Relaxed structures: Zn6S5Te

Films of Zn6S5Te with (100) faces were cut to different thicknesses. Each has the bulk's composition, and bare surfaces. Indices refer to the conventional cell of the ordered crystal (C2). On the cubic axes of the simpler crystal in which S and Te aren't told apart, (100) is of the type {110}. The in-plane lattice was held at the bulk's, and all atoms relaxed.

Zn6S5Te (C2), relaxed in HSE06:
{"group": "C2", "cell": {"a": 12.39, "b": 5.542, "c": 7.846, "beta": 108.4}, "sites": [["S", "2b", 0, 0.9164, 0.5], ["S", "4c", 0.1665, 0.4169, 0.8265], ["S", "4c", 0.1703, 0.4151, 0.3414], ["Te", "2a", 0, 0.9193, 0], ["Zn", "4c", 0.0023, 0.647, 0.2685], ["Zn", "4c", 0.1674, 0.1615, 0.5821], ["Zn", "4c", 0.1798, 0.1917, 0.0906]]}

The (100) surface of Zn6S5Te (C2), 5.8 Å film, relaxed in HSE06:
12
Lattice="7.8466 0 0 0 5.5429 0 0 0 17.1789" pbc="T T F"
S 4.004 5.034 6.528
S 7.753 5.034 6.528
Zn 1.955 4.109 6.882
Zn 5.879 3.822 6.989
Zn 4.061 0.633 8.589
Zn 7.696 0.633 8.589
S 5.879 2.144 8.589
Te 1.955 2.162 8.589
Zn 5.879 3.822 10.19
Zn 1.955 4.109 10.297
S 4.004 5.034 10.651
S 7.753 5.034 10.651

The (100) surface of Zn6S5Te (C2), 5.8 Å film, relaxed in PBEsol:
12
Lattice="7.7452 0 0 0 5.471 0 0 0 17.1789" pbc="T T F"
S 3.957 4.981 6.531
S 7.648 4.98 6.531
Zn 1.93 4.071 6.93
Zn 5.802 3.779 7.037
Zn 4.012 0.598 8.59
Zn 7.593 0.598 8.589
Te 1.93 2.118 8.589
S 5.803 2.097 8.589
Zn 5.803 3.779 10.142
Zn 1.93 4.071 10.249
S 3.957 4.98 10.648
S 7.648 4.981 10.648

The (100) surface of Zn6S5Te (C2), 5.8 Å film, relaxed in r2SCAN:
12
Lattice="7.7955 0 0 0 5.5059 0 0 0 17.1789" pbc="T T F"
S 3.98 5.003 6.532
S 7.7 5.003 6.532
Zn 1.942 4.092 6.906
Zn 5.84 3.801 7.015
Zn 4.036 0.618 8.589
Zn 7.644 0.618 8.589
Te 1.942 2.142 8.589
S 5.84 2.122 8.589
Zn 5.84 3.801 10.164
Zn 1.942 4.092 10.273
S 3.98 5.003 10.647
S 7.7 5.003 10.647

The (100) surface of Zn6S5Te (C2), 5.8 Å film, relaxed in r2SCAN+D3(BJ)-ATM:
12
Lattice="7.7666 0 0 0 5.4842 0 0 0 17.1789" pbc="T T F"
S 3.967 4.988 6.529
S 7.671 4.988 6.529
Zn 1.935 4.075 6.906
Zn 5.819 3.782 7.015
Zn 4.022 0.61 8.589
Zn 7.616 0.61 8.589
Te 1.935 2.133 8.589
S 5.819 2.112 8.589
Zn 5.819 3.782 10.164
Zn 1.935 4.075 10.273
S 3.967 4.988 10.65
S 7.671 4.988 10.65

The (100) surface of Zn6S5Te (C2), 11.6 Å film, relaxed in HSE06:
24
Lattice="7.8466 0 0 0 5.5429 0 0 0 22.9821" pbc="T T F"
S 4.024 5.081 6.469
S 7.73 5.085 6.485
Zn 1.954 4.22 6.861
Zn 5.876 3.877 7.048
Zn 4.06 0.724 8.47
Zn 7.694 0.743 8.48
Te 1.959 2.242 8.507
S 5.872 2.221 8.642
S 3.957 5.017 10.505
S 7.797 5.007 10.502
Zn 5.884 3.617 10.6
Zn 1.948 3.739 10.658
Zn 3.917 0.968 12.324
Zn 7.828 0.845 12.382
S 1.909 2.246 12.477
S 5.915 2.235 12.48
S 7.84 4.992 14.34
Zn 1.806 3.495 14.513
Zn 6.018 3.514 14.503
Te 3.907 5.014 14.475
Zn 7.836 1.105 15.934
Zn 3.912 1.448 16.121
S 1.842 2.309 16.513
S 5.982 2.314 16.497

The (100) surface of Zn6S5Te (C2), 11.6 Å film, relaxed in PBEsol:
24
Lattice="7.7452 0 0 0 5.471 0 0 0 22.9821" pbc="T T F"
S 3.979 5.027 6.505
S 7.624 5.033 6.524
Zn 1.929 4.189 6.943
Zn 5.8 3.839 7.133
Zn 4.011 0.698 8.504
Zn 7.592 0.72 8.515
Te 1.935 2.207 8.545
S 5.795 2.184 8.688
S 3.907 4.948 10.517
S 7.695 4.936 10.509
Zn 5.807 3.564 10.614
Zn 1.924 3.69 10.67
Zn 3.866 0.955 12.312
Zn 7.728 0.828 12.368
S 1.883 2.212 12.465
S 5.84 2.2 12.473
S 7.74 4.919 14.294
Te 3.855 4.943 14.437
Zn 1.779 3.433 14.478
Zn 5.943 3.456 14.467
Zn 7.735 1.103 15.849
Zn 3.861 1.453 16.039
S 1.811 2.292 16.477
S 5.911 2.297 16.459

The (100) surface of Zn6S5Te (C2), 11.6 Å film, relaxed in r2SCAN:
24
Lattice="7.7955 0 0 0 5.5059 0 0 0 22.9821" pbc="T T F"
S 4.001 5.05 6.49
S 7.677 5.055 6.507
Zn 1.941 4.207 6.901
Zn 5.838 3.858 7.091
Zn 4.035 0.711 8.488
Zn 7.642 0.731 8.498
Te 1.947 2.225 8.521
S 5.833 2.202 8.663
S 3.932 4.981 10.512
S 7.745 4.97 10.507
Zn 5.845 3.589 10.606
Zn 1.936 3.713 10.662
Zn 3.892 0.96 12.32
Zn 7.778 0.836 12.376
S 1.895 2.228 12.47
S 5.878 2.217 12.475
S 7.79 4.955 14.319
Zn 1.792 3.464 14.494
Zn 5.981 3.484 14.484
Te 3.881 4.978 14.461
Zn 7.785 1.105 15.891
Zn 3.886 1.454 16.081
S 1.827 2.297 16.492
S 5.946 2.302 16.475

The (100) surface of Zn6S5Te (C2), 11.6 Å film, relaxed in r2SCAN+D3(BJ)-ATM:
24
Lattice="7.7666 0 0 0 5.4842 0 0 0 22.9821" pbc="T T F"
S 3.987 5.035 6.495
S 7.647 5.04 6.512
Zn 1.934 4.19 6.913
Zn 5.816 3.84 7.103
Zn 4.021 0.705 8.496
Zn 7.613 0.726 8.507
Te 1.94 2.216 8.533
S 5.811 2.193 8.675
S 7.716 4.95 10.509
S 3.918 4.961 10.515
Zn 5.823 3.575 10.61
Zn 1.929 3.7 10.667
Zn 3.877 0.958 12.315
Zn 7.749 0.833 12.372
S 1.888 2.219 12.467
S 5.856 2.208 12.473
S 7.761 4.936 14.307
Te 3.866 4.959 14.449
Zn 1.785 3.447 14.486
Zn 5.959 3.468 14.475
Zn 7.757 1.098 15.879
Zn 3.872 1.448 16.069
S 1.819 2.293 16.487
S 5.926 2.298 16.47

The (100) surface of Zn6S5Te (C2), 17.4 Å film, relaxed in HSE06:
36
Lattice="7.8466 0 0 0 5.5429 0 0 0 28.7854" pbc="T T F"
S 4.023 5.104 6.425
S 7.729 5.115 6.461
Zn 1.953 4.246 6.821
Zn 5.875 3.901 7.007
Zn 4.059 0.746 8.427
Zn 7.695 0.766 8.463
Te 1.959 2.266 8.462
S 5.871 2.245 8.6
Zn 5.89 3.644 10.549
S 3.957 5.04 10.461
S 7.798 5.037 10.491
Zn 1.944 3.766 10.607
Zn 3.915 1.01 12.272
Zn 7.829 0.841 12.414
S 5.925 2.247 12.418
S 1.898 2.261 12.421
Zn 1.811 3.539 14.4
Zn 6.009 3.539 14.385
Te 3.91 5.048 14.393
S 7.834 5.032 14.393
Zn 7.839 0.841 16.372
S 1.896 2.247 16.367
S 5.923 2.261 16.364
Zn 3.906 1.01 16.513
Zn 1.931 3.644 18.237
Zn 5.877 3.766 18.178
S 0.023 5.037 18.294
S 3.864 5.04 18.325
S 1.95 2.245 20.186
Zn 0.126 0.766 20.323
Te 5.861 2.266 20.323
Zn 3.761 0.746 20.358
Zn 1.946 3.901 21.778
Zn 5.868 4.246 21.964
S 0.092 5.115 22.324
S 3.798 5.104 22.361

The (100) surface of Zn6S5Te (C2), 17.4 Å film, relaxed in PBEsol:
36
Lattice="7.7452 0 0 0 5.471 0 0 0 28.7854" pbc="T T F"
S 3.978 5.052 6.498
S 7.623 5.066 6.54
Zn 1.929 4.217 6.94
Zn 5.799 3.864 7.129
Zn 4.011 0.72 8.5
Zn 7.593 0.745 8.539
Te 1.936 2.232 8.536
S 5.793 2.208 8.682
S 3.907 4.972 10.511
S 7.697 4.967 10.538
Zn 5.813 3.592 10.598
Zn 1.92 3.717 10.655
Zn 3.864 1 12.296
Zn 7.729 0.824 12.439
S 1.872 2.229 12.444
S 5.851 2.213 12.446
Zn 1.784 3.487 14.399
Zn 5.936 3.487 14.386
Te 3.86 4.98 14.393
S 7.732 4.966 14.393
Zn 7.736 0.824 16.347
S 1.869 2.213 16.34
S 5.848 2.229 16.341
Zn 3.856 1 16.489
Zn 5.8 3.717 18.131
Zn 1.907 3.592 18.187
S 0.023 4.967 18.247
S 3.813 4.972 18.274
S 1.926 2.208 20.103
Zn 0.127 0.745 20.246
Te 5.784 2.232 20.25
Zn 3.709 0.72 20.286
Zn 1.921 3.864 21.656
Zn 5.791 4.217 21.846
S 0.097 5.066 22.246
S 3.742 5.052 22.287

The (100) surface of Zn6S5Te (C2), 17.4 Å film, relaxed in r2SCAN:
36
Lattice="7.7955 0 0 0 5.5059 0 0 0 28.7854" pbc="T T F"
S 4 5.075 6.463
S 7.675 5.087 6.502
Zn 1.941 4.234 6.879
Zn 5.836 3.884 7.068
Zn 4.035 0.734 8.462
Zn 7.643 0.756 8.5
Te 1.947 2.249 8.494
S 5.832 2.227 8.638
S 3.932 5.006 10.485
S 7.746 5.001 10.515
Zn 5.851 3.617 10.572
Zn 1.932 3.74 10.629
Zn 3.89 1.005 12.284
Zn 7.778 0.832 12.426
S 1.884 2.245 12.432
S 5.888 2.23 12.43
Zn 1.797 3.511 14.4
Zn 5.973 3.511 14.386
Te 3.885 5.013 14.393
S 7.783 4.997 14.393
Zn 7.787 0.832 16.359
S 1.882 2.23 16.355
S 5.886 2.245 16.354
Zn 3.88 1.005 16.502
Zn 1.919 3.617 18.214
Zn 5.838 3.74 18.157
S 0.024 5.001 18.27
S 3.837 5.006 18.3
S 1.938 2.227 20.148
Zn 3.735 0.734 20.323
Zn 0.127 0.756 20.285
Te 5.823 2.249 20.292
Zn 1.934 3.884 21.718
Zn 5.829 4.234 21.907
S 0.095 5.087 22.284
S 3.77 5.075 22.323

The (100) surface of Zn6S5Te (C2), 17.4 Å film, relaxed in r2SCAN+D3(BJ)-ATM:
36
Lattice="7.7666 0 0 0 5.4842 0 0 0 28.7854" pbc="T T F"
S 3.986 5.059 6.479
S 7.645 5.072 6.519
Zn 1.933 4.218 6.901
Zn 5.814 3.866 7.09
Zn 4.021 0.727 8.482
Zn 7.614 0.75 8.521
Te 1.94 2.241 8.517
S 5.81 2.218 8.661
S 3.918 4.985 10.499
S 7.717 4.981 10.529
Zn 5.829 3.603 10.586
Zn 1.925 3.726 10.644
Zn 3.875 1.003 12.291
Zn 7.75 0.828 12.434
S 1.876 2.235 12.439
S 5.867 2.22 12.438
Zn 1.79 3.496 14.4
Zn 5.951 3.496 14.385
Te 3.871 4.993 14.393
S 7.754 4.978 14.393
S 1.874 2.22 16.348
S 5.865 2.235 16.346
Zn 7.758 0.828 16.351
Zn 3.866 1.003 16.495
Zn 5.816 3.726 18.141
Zn 1.912 3.603 18.199
S 0.024 4.981 18.256
S 3.823 4.985 18.286
S 1.931 2.218 20.125
Zn 3.721 0.727 20.303
Zn 0.127 0.75 20.264
Te 5.801 2.241 20.269
Zn 1.927 3.866 21.695
Zn 5.808 4.218 21.884
S 0.096 5.072 22.266
S 3.755 5.059 22.306
